Relaxed structures: Bi3SbSe2Te4

In Bi3SbSe2Te4, one Bi atom in 9 (site 3 of 3) was replaced by Si, Mn or Sn. All runs used one cell of 30 atoms, in which the atoms and the lattice relaxed.

Bi3SbSe2Te4 (Cm), relaxed in PBE+D3(BJ) (VASP):
{"group": "Cm", "cell": {"a": 7.421, "b": 4.283, "c": 19.798, "beta": 97.23}, "sites": [["Bi", "2a", 0.2062, 0.5, 0.1166], ["Bi", "2a", 0.295, 0.5, 0.3866], ["Bi", "2a", 0.3016, 0, 0.9049], ["Sb", "2a", 0.1973, 0, 0.5924], ["Se", "2a", 0.1026, 0, 0.3107], ["Se", "2a", 0.3985, 0, 0.1922], ["Te", "2a", 0.0038, 0, 0.0106], ["Te", "2a", 0.1039, 0.5, 0.8135], ["Te", "2a", 0.3936, 0.5, 0.6796], ["Te", "2a", 0.4974, 0, 0.4929]]}

Si substituting for Bi (site 3 of 3) in Bi3SbSe2Te4 (Cm), 1 in 9, spin-polarized, relaxed in PBE+D3(BJ) (VASP):
30
Lattice="0.0071 7.3366 0.0009 6.3644 3.6745 0.0019 -2.1258 -1.2273 -19.6711" pbc="T T T"
Te 0.113 2.382 -19.576
Te 4.126 2.382 -19.571
Te 2.127 6.244 -19.575
Bi -0.051 -0.029 -17.458
Bi 2.116 3.712 -17.448
Bi 4.279 7.313 -17.447
Se 2.109 1.218 -15.98
Se -0.005 4.888 -15.903
Se 4.238 4.888 -15.902
Se 0.009 2.447 -13.597
Se 4.241 2.448 -13.598
Se 2.131 6.121 -13.596
Bi 0.002 0.001 -12.071
Bi 2.125 3.671 -12.073
Bi 4.249 7.341 -12.072
Te 2.128 1.229 -9.967
Te -0.011 4.896 -9.964
Te 4.242 4.879 -9.963
Sb -0.003 2.444 -7.992
Sb 4.242 2.449 -7.95
Sb 2.122 6.112 -7.991
Te 0.03 0.018 -6.249
Te 2.075 3.686 -6.248
Te 4.237 7.29 -6.247
Te 2.352 1.358 -3.509
Te 4.251 4.646 -3.497
Te -0.209 5.02 -3.498
Si 4.244 2.45 -1.896
Bi 0.006 2.447 -1.848
Bi 2.129 6.118 -1.848

Mn substituting for Bi (site 3 of 3) in Bi3SbSe2Te4 (Cm), 1 in 9, spin-polarized, relaxed in PBE+D3(BJ) (VASP):
30
Lattice="0.0055 7.3477 0.0025 6.3716 3.6786 0.0051 -2.1355 -1.233 -19.5101" pbc="T T T"
Te 0.149 2.36 -19.479
Te 2.123 6.297 -19.476
Te 4.11 2.373 -19.448
Bi -0.048 -0.028 -17.351
Bi 2.119 3.695 -17.323
Bi 4.266 7.335 -17.32
Se 2.117 1.222 -15.85
Se -0.003 4.889 -15.796
Se 4.238 4.9 -15.794
Se 0 2.45 -13.491
Se 4.247 2.452 -13.489
Se 2.127 6.123 -13.488
Bi 0.001 0.001 -11.957
Bi 2.122 3.672 -11.971
Bi 4.247 7.35 -11.968
Te 2.128 1.229 -9.871
Te -0.009 4.894 -9.867
Te 4.239 4.892 -9.865
Sb -0.007 2.443 -7.895
Sb 2.118 6.12 -7.892
Sb 4.245 2.451 -7.845
Te 2.085 3.688 -6.157
Te 4.242 7.309 -6.155
Te 0.02 0.012 -6.148
Te 2.339 1.351 -3.497
Te 4.247 4.618 -3.442
Te -0.243 5.038 -3.445
Bi 0.004 2.446 -1.911
Bi 2.125 6.128 -1.909
Mn 4.23 2.442 -1.713

Sn substituting for Bi (site 3 of 3) in Bi3SbSe2Te4 (Cm), 1 in 9, spin-polarized, relaxed in PBE+D3(BJ) (VASP):
30
Lattice="0.0034 7.3821 0.002 6.3983 3.694 0.004 -2.1419 -1.2366 -19.6803" pbc="T T T"
Te 0.011 2.447 -19.493
Te 4.232 2.444 -19.488
Te 2.129 6.168 -19.491
Bi -0.023 -0.013 -17.405
Bi 2.121 3.693 -17.396
Bi 4.262 7.372 -17.394
Se 2.115 1.221 -15.903
Se -0.012 4.915 -15.886
Se 4.254 4.914 -15.884
Se 0.003 2.461 -13.587
Se 4.265 2.463 -13.586
Se 2.137 6.154 -13.585
Bi 0.001 0.001 -12.076
Bi 2.134 3.692 -12.076
Bi 4.268 7.384 -12.074
Te 2.134 1.232 -9.981
Te -0.008 4.922 -9.979
Te 4.262 4.915 -9.977
Sb -0.004 2.46 -8.01
Sb 4.264 2.462 -7.999
Sb 2.132 6.149 -8.008
Te 0.007 0.004 -6.286
Te 2.111 3.694 -6.285
Te 4.258 7.364 -6.283
Te 2.185 1.262 -3.642
Te -0.041 4.948 -3.631
Te 4.268 4.873 -3.629
Bi 0.002 2.46 -1.887
Bi 2.135 6.154 -1.885
Sn 4.264 2.462 -1.842
